Computed properties of Sr2IrO4 (P4/mmm)

Sr2IrO4 was derived from Ba2IrO4 (P4/mmm) by replacing Ba by Sr.

The geometry is from r2SCAN (VASP, 520 eV cutoff) under symmetry constraints. Single-point runs followed with the hybrid HSE06 (Quantum ESPRESSO). Values from PBEsol (VASP) follow a separate relaxation.

Computing times, on virtual CPUs of a shared Intel Xeon server
Method | k-points | One run
r2SCAN (VASP) | 6×6×6 | not given
r2SCAN (GPAW) | 6×6×6 | 35 min on 8 CPUs
PBEsol (VASP) | 6×6×6 | not given
HSE06 (Quantum ESPRESSO) | 3×3×3 | not given
One run is the wall time to compute the 14-atom cell from scratch, at fixed geometry with those k-points, plus any analysis of its bands, orbitals and charges, which differs between methods.

Spin-orbit coupling is left out of the properties listed below, though the crystal holds Ir. Bulk Sr2IrO4 was computed with one antiparallel order, which can lower its symmetry. At its relaxed geometry under PBEsol, the parallel order ends about 240 meV per magnetic atom higher, and no other order was tried.

Method | Band gap (eV) | Formation energy (eV/atom) | Volume per atom (Å³)
r2SCAN | 0.98 | −2.142 | 16.47
HSE06 | 2.16 | n/a | n/a
PBEsol | 0.29 | −1.962 | 16.02

In r2SCAN the gap is nearly direct; the valence edge is mainly Ir d; the conduction edge is mainly Ir d and O p.

A sample of this composition has been made, with a cell that fits I41/acd (quoted by Ye et al., 2013).

At 0 K, the machine-learned potential SevenNet-0 finds it unstable, with imaginary vibration at the zone centre (down to 28i cm⁻¹).

The crystal is tetragonal (P4/mmm). Its 14-atom cell in fractional coordinates:
a, b, c = 6.746, 6.746, 6.746 Å; α, β, γ = 75.36°, 60.36°, 104.64°
O 0.768 0.768 0
O 0.232 0.232 0
O 0.5 0.768 0.732
O 0.5 0.232 0.268
O 0.268 0.768 0.5
O 0.732 0.232 0.5
O 0 0.768 0.232
O 0 0.232 0.768
Sr 0.5 0.5 0.5
Sr 0.5 0 0
Sr 0 0.5 0
Sr 0 0 0.5
Ir 0 0 0
Ir 0.5 0 0.5